Relaxed structures: Zr2Ta4Mo2Si3Ge

In Zr2Ta4Mo2Si3Ge, every Ta atom was replaced by V or Nb. Each began in the structure of Zr2Ta4Mo2Si3Ge, and the atoms and the lattice relaxed within its symmetry.

Zr2Ta4Mo2Si3Ge (C2), relaxed in N12 (VASP):
{"group": "C2", "cell": {"a": 8.769, "b": 8.719, "c": 5.15, "beta": 90.02}, "sites": [["Ge", "2b", 0, 0.0053, 0.5], ["Mo", "4c", 0.2474, 0.5779, 0.7525], ["Si", "2a", 0, 0.006, 0], ["Si", "2a", 0, 0.5049, 0], ["Si", "2b", 0, 0.5058, 0.5], ["Ta", "4c", 0.0883, 0.2555, 0.7512], ["Ta", "4c", 0.0887, 0.7521, 0.2471], ["Zr", "4c", 0.2491, 0.4035, 0.2496]]}

Zr2V4Mo2Si3Ge (C2), relaxed in PBEsol (VASP):
{"group": "C2", "cell": {"a": 8.613, "b": 8.301, "c": 5.021, "beta": 90.1}, "sites": [["Ge", "2b", 0, 0.0078, 0.5], ["Mo", "4c", 0.2463, 0.576, 0.7549], ["Si", "2a", 0, 0.0086, 0], ["Si", "2a", 0, 0.5058, 0], ["Si", "2b", 0, 0.5087, 0.5], ["V", "4c", 0.0887, 0.7524, 0.2419], ["V", "4c", 0.089, 0.2586, 0.7531], ["Zr", "4c", 0.2482, 0.3975, 0.2503]]}

Zr2V4Mo2Si3Ge (C2), relaxed in N12 (VASP):
{"group": "C2", "cell": {"a": 8.614, "b": 8.33, "c": 5.049, "beta": 90.07}, "sites": [["Ge", "2b", 0, 0.0077, 0.5], ["Mo", "4c", 0.2472, 0.5776, 0.7529], ["Si", "2a", 0, 0.0083, 0], ["Si", "2a", 0, 0.5067, 0], ["Si", "2b", 0, 0.5081, 0.5], ["V", "4c", 0.0895, 0.2567, 0.7519], ["V", "4c", 0.0895, 0.7526, 0.2458], ["Zr", "4c", 0.249, 0.3977, 0.2499]]}

Zr2Nb4Mo2Si3Ge (C2), relaxed in PBEsol (VASP):
{"group": "C2", "cell": {"a": 8.744, "b": 8.711, "c": 5.149, "beta": 90.06}, "sites": [["Ge", "2b", 0, 0.0058, 0.5], ["Mo", "4c", 0.2463, 0.5768, 0.7542], ["Nb", "4c", 0.0882, 0.257, 0.7517], ["Nb", "4c", 0.0887, 0.7519, 0.2459], ["Si", "2a", 0, 0.0064, 0], ["Si", "2a", 0, 0.5052, 0], ["Si", "2b", 0, 0.5066, 0.5], ["Zr", "4c", 0.2482, 0.4023, 0.2495]]}

Zr2Nb4Mo2Si3Ge (C2), relaxed in N12 (VASP):
{"group": "C2", "cell": {"a": 8.752, "b": 8.728, "c": 5.187, "beta": 90.04}, "sites": [["Ge", "2b", 0, 0.0055, 0.5], ["Mo", "4c", 0.2475, 0.578, 0.7525], ["Nb", "4c", 0.0887, 0.2554, 0.751], ["Nb", "4c", 0.0891, 0.7522, 0.2476], ["Si", "2a", 0, 0.0061, 0], ["Si", "2a", 0, 0.5053, 0], ["Si", "2b", 0, 0.5061, 0.5], ["Zr", "4c", 0.249, 0.4028, 0.2495]]}

Zr2V4Mo2Si3Ge (C2), held on the lattice of Zr2Ta4Mo2Si3Ge, relaxed in r2SCAN (VASP):
{"group": "C2", "cell": {"a": 8.827, "b": 8.765, "c": 5.138, "beta": 90.01}, "sites": [["Ge", "2b", 0, 0.0079, 0.5], ["Mo", "4c", 0.2457, 0.5749, 0.7579], ["Si", "2a", 0, 0.0088, 0], ["Si", "2a", 0, 0.5043, 0], ["Si", "2b", 0, 0.5099, 0.5], ["V", "4c", 0.0817, 0.7521, 0.2307], ["V", "4c", 0.0819, 0.26, 0.7569], ["Zr", "4c", 0.248, 0.3975, 0.2523]]}

Zr2V4Mo2Si3Ge (C2), held on the lattice of Zr2Ta4Mo2Si3Ge, relaxed in PBEsol (VASP):
{"group": "C2", "cell": {"a": 8.758, "b": 8.715, "c": 5.118, "beta": 90.01}, "sites": [["Ge", "2b", 0, 0.0081, 0.5], ["Mo", "4c", 0.246, 0.5761, 0.7567], ["Si", "2a", 0, 0.0086, 0], ["Si", "2a", 0, 0.505, 0], ["Si", "2b", 0, 0.5093, 0.5], ["V", "4c", 0.0835, 0.7522, 0.2357], ["V", "4c", 0.0837, 0.2596, 0.7558], ["Zr", "4c", 0.2482, 0.3966, 0.2509]]}

Zr2V4Mo2Si3Ge (C2), held on the lattice of Zr2Ta4Mo2Si3Ge, relaxed in N12 (VASP):
{"group": "C2", "cell": {"a": 8.768, "b": 8.72, "c": 5.15, "beta": 90.02}, "sites": [["Ge", "2b", 0, 0.0083, 0.5], ["Mo", "4c", 0.247, 0.5778, 0.7538], ["Si", "2a", 0, 0.0079, 0], ["Si", "2a", 0, 0.5062, 0], ["Si", "2b", 0, 0.5081, 0.5], ["V", "4c", 0.0848, 0.2572, 0.7546], ["V", "4c", 0.085, 0.7523, 0.2431], ["Zr", "4c", 0.2489, 0.3974, 0.2505]]}
